Relaxed structures: NaLaTiO4

In NaLaTiO4, every Ti atom was replaced by Sn or Hf. Each began in the structure of NaLaTiO4, and the atoms and the lattice relaxed within its symmetry.

NaLaTiO4 (P4/nmm), relaxed in r2SCAN:
{"group": "P4/nmm", "origin": 2, "cell": {"a": 3.756, "c": 13.124}, "sites": [["La", "2c", 0.25, 0.25, 0.6101], ["Na", "2c", 0.25, 0.25, 0.9168], ["O", "2c", 0.25, 0.25, 0.0906], ["O", "2c", 0.25, 0.25, 0.4291], ["O", "4f", 0.25, 0.75, 0.2593], ["Ti", "2c", 0.25, 0.25, 0.2231]]}

NaLaSnO4 (P4/nmm), relaxed in PBEsol:
{"group": "P4/nmm", "origin": 2, "cell": {"a": 3.791, "c": 14.09}, "sites": [["La", "2c", 0.25, 0.25, 0.6006], ["Na", "2c", 0.25, 0.25, 0.9326], ["O", "2c", 0.25, 0.25, 0.0915], ["O", "2c", 0.25, 0.25, 0.4351], ["O", "4f", 0.25, 0.75, 0.2793], ["Sn", "2c", 0.25, 0.25, 0.2293]]}

NaLaSnO4 (P4/nmm), relaxed in r2SCAN+D3(BJ):
{"group": "P4/nmm", "origin": 2, "cell": {"a": 3.782, "c": 14.101}, "sites": [["La", "2c", 0.25, 0.25, 0.6017], ["Na", "2c", 0.25, 0.25, 0.933], ["O", "2c", 0.25, 0.25, 0.0902], ["O", "2c", 0.25, 0.25, 0.4347], ["O", "4f", 0.25, 0.75, 0.2762], ["Sn", "2c", 0.25, 0.25, 0.2272]]}

NaLaHfO4 (P4/nmm), relaxed in PBEsol:
{"group": "P4/nmm", "origin": 2, "cell": {"a": 3.886, "c": 13.594}, "sites": [["Hf", "2c", 0.25, 0.25, 0.2354], ["La", "2c", 0.25, 0.25, 0.6022], ["Na", "2c", 0.25, 0.25, 0.9299], ["O", "2c", 0.25, 0.25, 0.0946], ["O", "2c", 0.25, 0.25, 0.4339], ["O", "4f", 0.25, 0.75, 0.2787]]}

NaLaHfO4 (P4/nmm), relaxed in r2SCAN+D3(BJ):
{"group": "P4/nmm", "origin": 2, "cell": {"a": 3.884, "c": 13.642}, "sites": [["Hf", "2c", 0.25, 0.25, 0.2328], ["La", "2c", 0.25, 0.25, 0.6028], ["Na", "2c", 0.25, 0.25, 0.93], ["O", "2c", 0.25, 0.25, 0.0929], ["O", "2c", 0.25, 0.25, 0.4337], ["O", "4f", 0.25, 0.75, 0.2761]]}

NaLaHfO4 (P4/nmm), held on the lattice of NaLaTiO4, relaxed in r2SCAN:
{"group": "P4/nmm", "origin": 2, "cell": {"a": 3.756, "c": 13.125}, "sites": [["Hf", "2c", 0.25, 0.25, 0.2245], ["La", "2c", 0.25, 0.25, 0.6043], ["Na", "2c", 0.25, 0.25, 0.9227], ["O", "2c", 0.25, 0.25, 0.0819], ["O", "2c", 0.25, 0.25, 0.4306], ["O", "4f", 0.25, 0.75, 0.2719]]}

NaLaHfO4 (P4/nmm), held on the lattice of NaLaTiO4, relaxed in PBEsol:
{"group": "P4/nmm", "origin": 2, "cell": {"a": 3.743, "c": 13.042}, "sites": [["Hf", "2c", 0.25, 0.25, 0.2258], ["La", "2c", 0.25, 0.25, 0.6037], ["Na", "2c", 0.25, 0.25, 0.9221], ["O", "2c", 0.25, 0.25, 0.0822], ["O", "2c", 0.25, 0.25, 0.4305], ["O", "4f", 0.25, 0.75, 0.274]]}

NaLaHfO4 (P4/nmm), held on the lattice of NaLaTiO4, relaxed in r2SCAN+D3(BJ):
{"group": "P4/nmm", "origin": 2, "cell": {"a": 3.743, "c": 13.058}, "sites": [["Hf", "2c", 0.25, 0.25, 0.2236], ["La", "2c", 0.25, 0.25, 0.6044], ["Na", "2c", 0.25, 0.25, 0.9216], ["O", "2c", 0.25, 0.25, 0.0806], ["O", "2c", 0.25, 0.25, 0.4302], ["O", "4f", 0.25, 0.75, 0.2715]]}
